Relaxed structures: YAu3

In YAu3, a fraction x of the Y atoms was replaced by Lu. Every composition used one cell of 8 atoms with 2 of these sites, and the atoms and the lattice relaxed.

YAu3 (Pmmn), relaxed in r2SCAN (our DFT code):
{"group": "Pmmn", "origin": 2, "cell": {"a": 5.015, "b": 6.203, "c": 5.102}, "sites": [["Au", "2b", 0.25, 0.75, 0.1685], ["Au", "4e", 0.25, 0.5085, 0.6608], ["Y", "2a", 0.25, 0.25, 0.1554]]}

YAu3 (Pmmn), relaxed in optPBE-vdW (VASP):
{"group": "Pmmn", "origin": 2, "cell": {"a": 5.053, "b": 6.297, "c": 5.152}, "sites": [["Au", "2b", 0.25, 0.75, 0.1683], ["Au", "4e", 0.25, 0.5067, 0.664], ["Y", "2a", 0.25, 0.25, 0.1584]]}

YAu3 (Pmmn), relaxed in r2SCAN+rVV10 (our DFT code):
{"group": "Pmmn", "origin": 2, "cell": {"a": 4.987, "b": 6.144, "c": 5.087}, "sites": [["Au", "2b", 0.25, 0.75, 0.1691], ["Au", "4e", 0.25, 0.5077, 0.6608], ["Y", "2a", 0.25, 0.25, 0.1557]]}

YAu3 (Pmmn), relaxed in HSE06 (our DFT code):
{"group": "Pmmn", "origin": 2, "cell": {"a": 5.008, "b": 6.183, "c": 5.13}, "sites": [["Au", "2b", 0.25, 0.75, 0.1704], ["Au", "4e", 0.25, 0.5076, 0.6615], ["Y", "2a", 0.25, 0.25, 0.1556]]}

YAu3 (Pmmn), relaxed in WC (SIESTA):
{"group": "Pmmn", "origin": 2, "cell": {"a": 4.959, "b": 6.115, "c": 5.107}, "sites": [["Au", "2b", 0.25, 0.75, 0.172], ["Au", "4e", 0.25, 0.504, 0.6648], ["Y", "2a", 0.25, 0.25, 0.1587]]}

YLuAu6 (Pmm2), relaxed in PBEsol (our DFT code):
{"group": "Pmm2", "cell": {"a": 4.94, "b": 6.02, "c": 5.062}, "sites": [["Au", "1b", 0, 0.5, 0.8355], ["Au", "1c", 0.5, 0, 0.1699], ["Au", "2g", 0, 0.2596, 0.3379], ["Au", "2h", 0.5, 0.2478, 0.6605], ["Lu", "1d", 0.5, 0.5, 0.1544], ["Y", "1a", 0, 0, 0.8435]]}

YLuAu6 (Pmm2), relaxed in optPBE-vdW (VASP):
{"group": "Pmm2", "cell": {"a": 5.031, "b": 6.222, "c": 5.142}, "sites": [["Au", "1b", 0, 0.5, 0.8374], ["Au", "1c", 0.5, 0, 0.1677], ["Au", "2g", 0, 0.2594, 0.3362], ["Au", "2h", 0.5, 0.2483, 0.6625], ["Lu", "1d", 0.5, 0.5, 0.1561], ["Y", "1a", 0, 0, 0.8416]]}

YLuAu6 (Pmm2), relaxed in r2SCAN+rVV10 (our DFT code):
{"group": "Pmm2", "cell": {"a": 4.954, "b": 6.08, "c": 5.07}, "sites": [["Au", "1b", 0, 0.5, 0.8365], ["Au", "1c", 0.5, 0, 0.1694], ["Au", "2g", 0, 0.2605, 0.3381], ["Au", "2h", 0.5, 0.2481, 0.6601], ["Lu", "1d", 0.5, 0.5, 0.1541], ["Y", "1a", 0, 0, 0.8436]]}

YLuAu6 (Pmm2), relaxed in HSE06 (our DFT code):
{"group": "Pmm2", "cell": {"a": 4.986, "b": 6.114, "c": 5.124}, "sites": [["Au", "1b", 0, 0.5, 0.8346], ["Au", "1c", 0.5, 0, 0.1703], ["Au", "2g", 0, 0.2595, 0.3381], ["Au", "2h", 0.5, 0.2469, 0.6605], ["Lu", "1d", 0.5, 0.5, 0.1541], ["Y", "1a", 0, 0, 0.8439]]}

YLuAu6 (Pmm2), relaxed in WC (SIESTA):
{"group": "Pmm2", "cell": {"a": 4.936, "b": 6.061, "c": 5.091}, "sites": [["Au", "1b", 0, 0.5, 0.8333], ["Au", "1c", 0.5, 0, 0.1718], ["Au", "2g", 0, 0.2571, 0.3351], ["Au", "2h", 0.5, 0.2497, 0.6633], ["Lu", "1d", 0.5, 0.5, 0.1569], ["Y", "1a", 0, 0, 0.8414]]}

LuAu3 (Pmmn), relaxed in r2SCAN (our DFT code):
{"group": "Pmmn", "origin": 2, "cell": {"a": 4.956, "b": 6.068, "c": 5.066}, "sites": [["Au", "2b", 0.25, 0.75, 0.1626], ["Au", "4e", 0.25, 0.5056, 0.6613], ["Lu", "2a", 0.25, 0.25, 0.1552]]}

LuAu3 (Pmmn), relaxed in PBEsol (our DFT code):
{"group": "Pmmn", "origin": 2, "cell": {"a": 4.916, "b": 5.966, "c": 5.043}, "sites": [["Au", "2b", 0.25, 0.75, 0.1643], ["Au", "4e", 0.25, 0.5051, 0.6616], ["Lu", "2a", 0.25, 0.25, 0.1556]]}

LuAu3 (Pmmn), relaxed in optPBE-vdW (VASP):
{"group": "Pmmn", "origin": 2, "cell": {"a": 5.009, "b": 6.161, "c": 5.125}, "sites": [["Au", "2b", 0.25, 0.75, 0.1624], ["Au", "4e", 0.25, 0.5047, 0.663], ["Lu", "2a", 0.25, 0.25, 0.157]]}

LuAu3 (Pmmn), relaxed in r2SCAN+rVV10 (our DFT code):
{"group": "Pmmn", "origin": 2, "cell": {"a": 4.925, "b": 6.016, "c": 5.048}, "sites": [["Au", "2b", 0.25, 0.75, 0.1631], ["Au", "4e", 0.25, 0.5052, 0.6612], ["Lu", "2a", 0.25, 0.25, 0.1552]]}

LuAu3 (Pmmn), relaxed in HSE06 (our DFT code):
{"group": "Pmmn", "origin": 2, "cell": {"a": 4.966, "b": 6.056, "c": 5.113}, "sites": [["Au", "2b", 0.25, 0.75, 0.1652], ["Au", "4e", 0.25, 0.5054, 0.6612], ["Lu", "2a", 0.25, 0.25, 0.1548]]}

LuAu3 (Pmmn), relaxed in WC (SIESTA):
{"group": "Pmmn", "origin": 2, "cell": {"a": 4.914, "b": 6.004, "c": 5.074}, "sites": [["Au", "2b", 0.25, 0.75, 0.166], ["Au", "4e", 0.25, 0.5035, 0.6633], ["Lu", "2a", 0.25, 0.25, 0.1571]]}
